Relaxed structures: Cr3NbHf2N6

Hydrostatic pressure was applied to Cr3NbHf2N6. The atoms and the lattice relaxed at each pressure.

Cr3NbHf2N6 (P3m1), at 2.5 GPa, spin-polarized, relaxed in PBEsol (VASP):
{"group": "P3m1", "cell": {"a": 3.067, "c": 14.321}, "sites": [["Cr", "1a", 0, 0, 0.3335], ["Cr", "1c", "2/3", "1/3", 0.1742], ["Cr", "1c", "2/3", "1/3", 0.6638], ["Hf", "1b", "1/3", "2/3", 0.0088], ["Hf", "1b", "1/3", "2/3", 0.4955], ["N", "1a", 0, 0, 0.0977], ["N", "1a", 0, 0, 0.5859], ["N", "1b", "1/3", "2/3", 0.2523], ["N", "1b", "1/3", "2/3", 0.7363], ["N", "1c", "2/3", "1/3", 0.4066], ["N", "1c", "2/3", "1/3", 0.9179], ["Nb", "1a", 0, 0, 0.8276]]}

Cr3NbHf2N6 (P3m1), at 5 GPa, spin-polarized, relaxed in PBEsol (VASP):
{"group": "P3m1", "cell": {"a": 3.059, "c": 14.267}, "sites": [["Cr", "1a", 0, 0, 0.3332], ["Cr", "1c", "2/3", "1/3", 0.1743], ["Cr", "1c", "2/3", "1/3", 0.6638], ["Hf", "1b", "1/3", "2/3", 0.0091], ["Hf", "1b", "1/3", "2/3", 0.4953], ["N", "1a", 0, 0, 0.0982], ["N", "1a", 0, 0, 0.5859], ["N", "1b", "1/3", "2/3", 0.2523], ["N", "1b", "1/3", "2/3", 0.7361], ["N", "1c", "2/3", "1/3", 0.4063], ["N", "1c", "2/3", "1/3", 0.918], ["Nb", "1a", 0, 0, 0.8275]]}

Cr3NbHf2N6 (P3m1), at 7.5 GPa, spin-polarized, relaxed in PBEsol (VASP):
{"group": "P3m1", "cell": {"a": 3.052, "c": 14.211}, "sites": [["Cr", "1a", 0, 0, 0.3328], ["Cr", "1c", "2/3", "1/3", 0.1744], ["Cr", "1c", "2/3", "1/3", 0.6638], ["Hf", "1b", "1/3", "2/3", 0.0095], ["Hf", "1b", "1/3", "2/3", 0.4951], ["N", "1a", 0, 0, 0.0988], ["N", "1a", 0, 0, 0.5859], ["N", "1b", "1/3", "2/3", 0.2524], ["N", "1b", "1/3", "2/3", 0.736], ["N", "1c", "2/3", "1/3", 0.4059], ["N", "1c", "2/3", "1/3", 0.918], ["Nb", "1a", 0, 0, 0.8274]]}

Cr3NbHf2N6 (P3m1), at 10 GPa, spin-polarized, relaxed in PBEsol (VASP):
{"group": "P3m1", "cell": {"a": 3.045, "c": 14.156}, "sites": [["Cr", "1a", 0, 0, 0.3323], ["Cr", "1c", "2/3", "1/3", 0.1747], ["Cr", "1c", "2/3", "1/3", 0.6639], ["Hf", "1b", "1/3", "2/3", 0.0098], ["Hf", "1b", "1/3", "2/3", 0.4949], ["N", "1a", 0, 0, 0.0993], ["N", "1a", 0, 0, 0.586], ["N", "1b", "1/3", "2/3", 0.2524], ["N", "1b", "1/3", "2/3", 0.7358], ["N", "1c", "2/3", "1/3", 0.4055], ["N", "1c", "2/3", "1/3", 0.9181], ["Nb", "1a", 0, 0, 0.8272]]}
